Relaxed structures: Ba2CaMoO6

In Ba2CaMoO6, a fraction x of the Ba atoms was replaced by Sr. Every composition used one cell of 20 atoms with 4 of these sites, and the atoms and the lattice relaxed.

Ba3SrCa2Mo2O12 (P-4m2), unstable to distortion according to a learned potential, relaxed in r2SCAN (VASP):
{"group": "P-4m2", "cell": {"a": 5.918, "c": 8.367}, "sites": [["Ba", "1a", 0, 0, 0], ["Ba", "1b", 0.5, 0.5, 0], ["Ba", "1d", 0, 0, 0.5], ["Ca", "2g", 0, 0.5, 0.2494], ["Mo", "2g", 0, 0.5, 0.7465], ["O", "2g", 0, 0.5, 0.5185], ["O", "2g", 0, 0.5, 0.9771], ["O", "8l", 0.2305, 0.2719, 0.7464], ["Sr", "1c", 0.5, 0.5, 0.5]]}

Ba3SrCa2Mo2O12 (P-4m2), unstable to distortion according to a learned potential, relaxed in PBE (VASP):
{"group": "P-4m2", "cell": {"a": 5.956, "c": 8.422}, "sites": [["Ba", "1a", 0, 0, 0], ["Ba", "1b", 0.5, 0.5, 0], ["Ba", "1d", 0, 0, 0.5], ["Ca", "2g", 0, 0.5, 0.2496], ["Mo", "2g", 0, 0.5, 0.7468], ["O", "2g", 0, 0.5, 0.5187], ["O", "2g", 0, 0.5, 0.9774], ["O", "8l", 0.2304, 0.2717, 0.7467], ["Sr", "1c", 0.5, 0.5, 0.5]]}

BaSrCaMoO6 (F-43m), relaxed in r2SCAN (VASP):
{"group": "F-43m", "cell": {"a": 8.336}, "sites": [["Ba", "4c", 0.25, 0.25, 0.25], ["Ca", "4a", 0, 0, 0], ["Mo", "4b", 0, 0, 0.5], ["O", "24f", 0, 0, 0.2702], ["Sr", "4d", 0.25, 0.25, 0.75]]}

BaSrCaMoO6 (F-43m), relaxed in PBE (VASP):
{"group": "F-43m", "cell": {"a": 8.392}, "sites": [["Ba", "4d", 0.25, 0.25, 0.75], ["Ca", "4a", 0, 0, 0], ["Mo", "4b", 0, 0, 0.5], ["O", "24f", 0, 0, 0.2702], ["Sr", "4c", 0.25, 0.25, 0.25]]}

BaSr3Ca2Mo2O12 (P-4m2), unstable to distortion according to a learned potential, relaxed in PBE (VASP):
{"group": "P-4m2", "cell": {"a": 5.91, "c": 8.356}, "sites": [["Ba", "1d", 0, 0, 0.5], ["Ca", "2g", 0, 0.5, 0.251], ["Mo", "2g", 0, 0.5, 0.754], ["O", "2g", 0, 0.5, 0.522], ["O", "2g", 0, 0.5, 0.9827], ["O", "8l", 0.2314, 0.2706, 0.7539], ["Sr", "1a", 0, 0, 0], ["Sr", "1b", 0.5, 0.5, 0], ["Sr", "1c", 0.5, 0.5, 0.5]]}
